Trigonal BaRhSbO6 from first principles

BaRhSbO6 was modelled from BaRhBiO6 (P312) by rearranging the Rh and Bi atoms into a pattern of space group P-31c, then replacing Bi by Sb.

Method
We optimised the atoms and lattice with plane-wave r2SCAN in VASP, keeping the symmetry. We then ran the hybrid HSE06 (VASP) on the result. For comparison we relaxed it with PBEsol (VASP).

Computing times, on virtual CPUs of a shared Intel Xeon server
Method | k-points | One run
r2SCAN (VASP) | 7×7×3 | not given
r2SCAN (GPAW) | 7×7×3 | 53 min on 8 CPUs
PBEsol (VASP) | 7×7×3 | not given
MS0 (VASP) | 7×7×3 | not given
HSE06 (VASP) | 4×4×2 | not given
PBEsol+DMFT (w2dynamics) | 8×8×4 | not given
One run is the wall time to compute the 18-atom cell from scratch, at fixed geometry with those k-points, plus any analysis of its bands, orbitals and charges, which differs between methods. DMFT's k-points and times are for primitive cells, which can have fewer atoms, and one run covers its bands and all the iterations of its loop.

Spin-orbit coupling is left out of the properties listed below, though the crystal holds Sb. Bulk BaRhSbO6 was computed with parallel spins. At its relaxed geometry under PBEsol, one antiparallel start ends within 15 meV per magnetic atom, so the true order is left open.

Properties
Property | r2SCAN | HSE06 | PBEsol
Band gap (eV) | 0.32 | 1.60 | 0.00
Formation energy (eV/atom) | −1.727 | n/a | −1.619
Spin moment per atom (μB) | 0.22 | 0.22 | 0.22
Volume per atom (Å³) | 15.41 | n/a | 15.26
Harmonic-mean hole mass (m_e) | 2.43 | n/a | n/a

In r2SCAN the valence edge is mainly Rh d and O p; the conduction edge is mainly Rh d and O p. Dynamical mean-field theory (PBEsol+DMFT in w2dynamics; U = 4.5 eV and J = 0.67 eV on Rh d; a static U of 8 eV on O p and 2 eV on Sb p) describes the paramagnet at 600 K. Such results depend on U and J, and some true Mott insulators stay metals. The paramagnet is a bad metal, in which d electrons of Rh scatter too strongly to form quasiparticles, so it has no mass enhancement. It has unscreened d moments of up to 1.3 μB.

Stability
At 0 K, the machine-learned potential MACE-MPA-0 finds no imaginary vibration in a supercell of 72 atoms.

Structure
data_BaRhSbO6
_symmetry_space_group_name_H-M 'P-31c'
_symmetry_Int_Tables_number 163
_cell_length_a 5.273
_cell_length_b 5.273
_cell_length_c 11.52
_cell_angle_alpha 90
_cell_angle_beta 90
_cell_angle_gamma 120
loop_
_atom_site_label
_atom_site_fract_x
_atom_site_fract_y
_atom_site_fract_z
O1 0.3908 0.005 0.3471
Rh1 0.6667 0.3333 0.25
Sb1 0.3333 0.6667 0.25
Ba1 0 0 0

Ba has 6 O at 2.70 Å; Sb has 6 O at 2.00 Å; Rh has 6 O at 1.96 Å.